Relaxed structures: TaSi

In TaSi, every Ta atom was replaced by Zr or Hf. Each began in the structure of TaSi, and the atoms and the lattice relaxed within its symmetry.

ZrSi (Cmmm), held on the lattice of TaSi, relaxed in r2SCAN (VASP):
{"group": "Cmmm", "cell": {"a": 3.551, "b": 4.672, "c": 3.757}, "sites": [["Si", "2d", 0, 0, 0.5], ["Zr", "2b", 0, 0.5, 0]]}

ZrSi (Cmmm), held on the lattice of TaSi, relaxed in PBEsol (GPAW):
{"group": "Cmmm", "cell": {"a": 3.537, "b": 4.637, "c": 3.763}, "sites": [["Si", "2d", 0, 0, 0.5], ["Zr", "2b", 0, 0.5, 0]]}

ZrSi (Cmmm), held on the lattice of TaSi, relaxed in optB88-vdW (CP2K):
{"group": "Cmmm", "cell": {"a": 3.567, "b": 4.748, "c": 3.774}, "sites": [["Si", "2d", 0, 0, 0.5], ["Zr", "2b", 0, 0.5, 0]]}
